Relaxed structures: NbPtS3Se

One point defect at a time was put into NbPtS3Se: S vacancy (site 1 of 3); S vacancy (site 3 of 3); Pt vacancy. The perfect cell has 24 atoms. Its lattice was held, and the atoms relaxed.

NbPtS3Se (Pm), relaxed in r2SCAN+D3(BJ) (VASP):
{"group": "Pm", "cell": {"a": 5.693, "b": 3.475, "c": 5.917, "beta": 90.0}, "sites": [["Nb", "1b", 0.9828, 0.5, 0.4465], ["Pt", "1a", 0.0063, 0, 0.0307], ["S", "1a", 0.6968, 0, 0.3573], ["S", "1b", 0.2658, 0.5, 0.1599], ["S", "1b", 0.7939, 0.5, 0.8443], ["Se", "1a", 0.2544, 0, 0.6614]]}

NbPtS3Se (Pm), relaxed in rev-vdW-DF2 (VASP):
{"group": "Pm", "cell": {"a": 5.601, "b": 3.48, "c": 5.926, "beta": 90.81}, "sites": [["Nb", "1b", 0.9775, 0.5, 0.4406], ["Pt", "1a", 0.0104, 0, 0.0322], ["S", "1a", 0.6796, 0, 0.3689], ["S", "1b", 0.2737, 0.5, 0.161], ["S", "1b", 0.7945, 0.5, 0.8413], ["Se", "1a", 0.2643, 0, 0.656]]}

A neutral S vacancy (site 1 of 3) in NbPtS3Se (Pm), 24-atom cell, relaxed in r2SCAN+D3(BJ) (VASP):
23
Lattice="-5.6921 0 5.9168 5.6931 0 5.9167 -5.6926 6.9491 0" pbc="T T T"
S -1.115 1.737 1.065
Se -4.319 3.453 1.808
Se -4.209 6.932 2.023
Nb -5.831 5.072 3.239
Nb 0.105 1.737 3.382
S -1.585 0.021 3.837
S -1.585 3.453 3.837
S -4.17 1.737 4.923
S -4.224 5.192 4.947
Pt -0.061 3.505 5.629
Pt -5.753 6.919 5.629
Pt -5.651 3.451 5.803
S -1.156 1.737 6.697
S -6.963 5.067 6.933
S -1.271 5.356 6.933
Se 1.374 0.021 7.725
Se -4.209 3.492 7.94
Nb -0.077 1.737 9.106
Nb -5.83 5.352 9.156
S -1.725 0.069 9.879
S -1.725 3.405 9.879
S -4.224 5.232 10.864
Pt 0.042 0.023 11.719

A neutral S vacancy (site 1 of 3) in NbPtS3Se (Pm), 24-atom cell, relaxed in rev-vdW-DF2 (VASP):
23
Lattice="-5.559 0 5.8865 5.6425 0 5.9659 -5.6007 6.9602 -0.0397" pbc="T T T"
S -1.088 1.74 1.045
Se -4.231 3.452 1.796
Se -4.027 6.942 2.034
Nb -5.722 5.161 3.245
Nb 0.148 1.74 3.365
S -1.591 0.046 3.843
S -1.591 3.434 3.843
S -4.025 1.74 4.876
S -4.074 5.218 4.93
Pt -5.629 6.936 5.611
Pt -5.5 3.463 5.719
Pt -0.028 3.504 5.651
S -1.128 1.74 6.758
S -6.795 5.06 6.919
S -1.194 5.38 6.958
Se 1.412 0.028 7.762
Se -3.985 3.498 7.96
Nb -0.06 1.74 9.169
Nb -5.68 5.279 9.171
S -1.726 0.039 9.769
S -1.726 3.441 9.769
S -4.032 5.222 10.856
Pt 0.143 0.017 11.685

A neutral S vacancy (site 3 of 3) in NbPtS3Se (Pm), 24-atom cell, relaxed in r2SCAN+D3(BJ) (VASP):
23
Lattice="-5.6921 0 5.9168 5.6931 0 5.9167 -5.6926 6.9491 0" pbc="T T T"
S -1.23 1.737 0.977
Se -4.266 3.387 1.784
Se -4.322 6.932 1.996
Nb -5.678 4.9 3.204
Nb -0.205 1.737 3.353
S -1.59 3.575 3.893
S -7.282 6.849 3.893
S -4.114 5.023 4.861
S 1.388 1.737 5.019
S -4.178 1.737 5.052
Pt -0.091 0.063 5.726
Pt -0.091 3.411 5.726
Pt -5.7 3.482 5.805
S -1.211 5.169 6.813
S -6.903 5.254 6.813
Se 1.427 0.087 7.701
Se -4.322 3.492 7.913
Nb -5.678 5.524 9.12
Nb 0.062 1.737 9.204
S -1.665 0.096 9.856
S -1.665 3.379 9.856
S -4.114 5.401 10.778
Pt -5.7 6.941 11.721

A neutral S vacancy (site 3 of 3) in NbPtS3Se (Pm), 24-atom cell, relaxed in rev-vdW-DF2 (VASP):
23
Lattice="-5.559 0 5.8865 5.6425 0 5.9659 -5.6007 6.9602 -0.0397" pbc="T T T"
S -1.223 1.74 0.997
Se -4.17 3.403 1.772
Se -4.184 6.946 1.956
Nb -5.58 4.97 3.204
Nb -0.148 1.74 3.357
S -1.586 3.561 3.89
S -7.187 6.88 3.851
S -3.978 5.062 4.852
S -4.047 1.74 4.993
S 1.466 1.74 5.023
Pt -0.029 0.045 5.713
Pt -0.029 3.435 5.713
Pt -5.577 3.492 5.754
S -6.767 5.266 6.811
S -1.166 5.174 6.85
Se 1.472 0.077 7.738
Se -4.142 3.494 7.882
Nb -5.538 5.47 9.13
Nb 0.094 1.74 9.225
S -1.636 0.076 9.827
S -1.636 3.404 9.827
S -3.936 5.378 10.778
Pt -5.535 6.948 11.68

A neutral Pt vacancy in NbPtS3Se (Pm), 24-atom cell, relaxed in r2SCAN+D3(BJ) (VASP):
23
Lattice="-5.6921 0 5.9168 5.6931 0 5.9167 -5.6926 6.9491 0" pbc="T T T"
S -1.563 1.725 0.907
Se 1.612 0 1.926
Se -4.15 3.411 1.976
Nb -0.069 1.713 2.593
Nb -5.761 5.236 2.593
S -1.337 0 3.917
S -1.469 3.384 3.981
S 1.211 1.779 4.908
S -4.482 5.17 4.908
S -4.159 1.743 4.984
Pt 0.001 0 5.921
Pt -5.699 3.383 5.915
Pt -0.006 3.566 5.915
S -1.562 5.224 6.823
S -1.199 1.782 6.947
S -6.892 5.167 6.947
Se -4.149 3.538 7.893
Se 1.435 0 7.957
Nb -0.077 1.739 9.313
Nb -5.77 5.21 9.314
S -1.568 0 9.843
S -1.469 3.565 9.897
S -4.159 5.206 10.9

A neutral Pt vacancy in NbPtS3Se (Pm), 24-atom cell, relaxed in rev-vdW-DF2 (VASP):
23
Lattice="-5.559 0 5.8865 5.6425 0 5.9659 -5.6007 6.9602 -0.0397" pbc="T T T"
S -1.556 1.68 0.901
Se 1.646 0 1.897
Se -4.023 3.409 1.943
Nb -0.045 1.718 2.597
Nb -5.646 5.242 2.558
S -1.321 0 3.924
S -1.459 3.383 3.986
S 1.245 1.784 4.895
S -4.356 5.177 4.856
S -4.029 1.707 4.96
Pt 0.038 0 5.93
Pt -5.567 3.366 5.888
Pt 0.034 3.594 5.927
S -1.514 5.28 6.827
S -6.754 5.17 6.94
S -1.153 1.79 6.98
Se -3.981 3.551 7.87
Se 1.502 0 7.97
Nb -0.017 1.745 9.333
Nb -5.617 5.215 9.293
S -1.523 0 9.865
S -1.418 3.577 9.912
S -3.987 5.253 10.886
